Ga2MnWO8 (Cmmm)

The starting structure is a calculated one from the Alexandria database (agm004901431).

How was it computed?
Structure relaxed by r2SCAN in our DFT code. Also run on that structure: the hybrid HSE06 (our DFT code). Relaxed separately: PBEsol (our DFT code).

Computing times, on virtual CPUs of a shared AMD EPYC server
Method | k-points | One run
r2SCAN (our DFT code) | 5×5×4 | 66 s on 1 CPU
r2SCAN (VASP) | 5×5×4 | not given
PBEsol (our DFT code) | 5×5×4 | 58 s on 1 CPU
r2SCAN+rVV10 (our DFT code) | 5×5×4 | 29 s on 1 CPU
HSE06 (our DFT code) | 4×4×3 | 50 s on 2 CPUs
HSEsol (our DFT code) | 4×4×3 | 51 s on 2 CPUs
PBEsol+DMFT (w2dynamics) | 8×8×6 | not given
One run is the wall time to compute the 12-atom cell from scratch, at fixed geometry with those k-points, plus any analysis of its bands, orbitals and charges, which differs between methods. Semilocal runs correct the energies, forces and stresses of HSE06 (our DFT code) and HSEsol (our DFT code) for a coarse k-mesh, and a single run's time leaves them out. DMFT's k-points and times are for primitive cells, which can have fewer atoms, and one run covers its bands and all the iterations of its loop.

Spin-orbit coupling is left out of the properties listed below, though the crystal holds W. The formation energy's elemental references include antiferromagnetic fcc Mn. The HSE06 k-mesh is coarse, which can put its gap about 0.1 eV off. Bulk Ga2MnWO8 was computed with parallel spins. At its relaxed geometry under PBEsol, the lower of two antiparallel starts ends within 15 meV per magnetic atom, so the true order is left open.

Where are the atoms?
The crystal is orthorhombic, Cmmm (No. 65), with a = 6.316 Å, b = 6.634 Å, c = 5.831 Å. Its sites are O 4g (0.296, 0, 0), 4h (0.304, 0, 1/2), 8n (0, 0.188, 0.252); Mn 2a (0, 0, 0); Ga 4l (0, 1/2, 0.242); W 2d (0, 0, 1/2). Mn has 6 O at 1.87 to 1.93 Å; Ga has 6 O at 1.91 to 2.07 Å; W has 6 O at 1.91 to 1.92 Å.

What does the calculation predict?
Property | r2SCAN | HSE06 | PBEsol
Band gap (eV) | 0.99 | 1.89 | 0.37
Formation energy (eV/atom) | −2.098 | n/a | −1.923
Spin moment per atom (μB) | 0.25 | 0.25 | 0.25
Volume per atom (Å³) | 10.18 | n/a | 10.19
Bulk modulus (GPa) | n/a | n/a | 197
Harmonic-mean electron mass (m_e) | 0.515 | 0.466 | 0.524

In r2SCAN the valence edge is mainly O p and Mn d; the conduction edge is mainly Mn d and W d. Dynamical mean-field theory (PBEsol+DMFT in w2dynamics; U = 6.8 eV and J = 0.76 eV on Mn d; a static U of 8 eV on O p) describes the paramagnet at 600 K. Such results depend on U and J, and a gap is typically 0.6 eV off. The paramagnet is an insulator, whose states are 48% Mn d just below the gap and 30% just above. It has a gap of about 1.8 eV and unscreened d moments of up to 3.0 μB.

What is known of its stability?
At 0 K, PBEsol finds no imaginary vibration at the zone centre.